Relaxed structures: Sc2AlN3

The amount of O in Sc2AlN3 was varied, by putting it in place of one N atom (site 4 of 4) in cells of 24 and 12 atoms. In each cell the atoms and the lattice relaxed.

O substituting for N (site 4 of 4) in Sc2AlN3 (C2/m), 8.33% O, relaxed in PBE (VASP):
24
Lattice="-0.0151 -6.2626 -0.0236 1.7993 3.1472 -5.0738 6.2884 -1.6079 5.1375" pbc="T T T"
N 2.706 -1.547 -3.953
N 2.758 1.584 -3.947
Sc 3.644 -3.124 -2.626
Sc 3.675 0.002 -2.625
N 4.573 1.551 -1.386
N 1.863 -3.083 -1.27
N 4.398 -1.581 -1.253
N 1.898 0.075 -1.207
Al 2.527 -4.548 -0.153
Al 2.617 -1.485 -0.177
Sc 5.289 -3.15 -0.027
Sc 5.318 -0.009 -0.022
N 3.58 -3.624 1.21
O 3.589 -0.492 1.223
N 6.246 -4.713 1.291
N 6.215 -1.577 1.31
Sc 7.204 -3.131 2.501
Sc 7.201 -0.007 2.514
Al 4.628 -4.569 2.564
Al 4.556 -1.501 2.616
N 5.267 -6.219 3.631
N 5.301 -3.114 3.695
Sc 6.242 -4.706 5.057
Sc 6.273 -1.581 5.076

O substituting for N (site 4 of 4) in Sc2AlN3 (C2/m), 16.7% O, relaxed in PBE (VASP) (doubtful: the result may have an error that comes from the set-up or the analysis):
12
Lattice="0.0089 3.1504 0.0127 -1.7394 -0.0154 5.0609 6.3064 -1.6139 5.1833" pbc="T T T"
N 0.974 1.55 1.151
Sc 1.851 -0.031 2.489
N 2.708 1.546 3.805
N 0.138 -0.093 3.857
Al 0.812 1.418 4.887
Sc 3.557 -0.046 5.109
O 1.836 0.602 6.332
N 4.442 1.519 6.46
Sc 5.435 -0.08 7.631
Al 2.864 1.401 7.784
N 3.529 -0.123 8.801
Sc 4.547 1.487 10.223
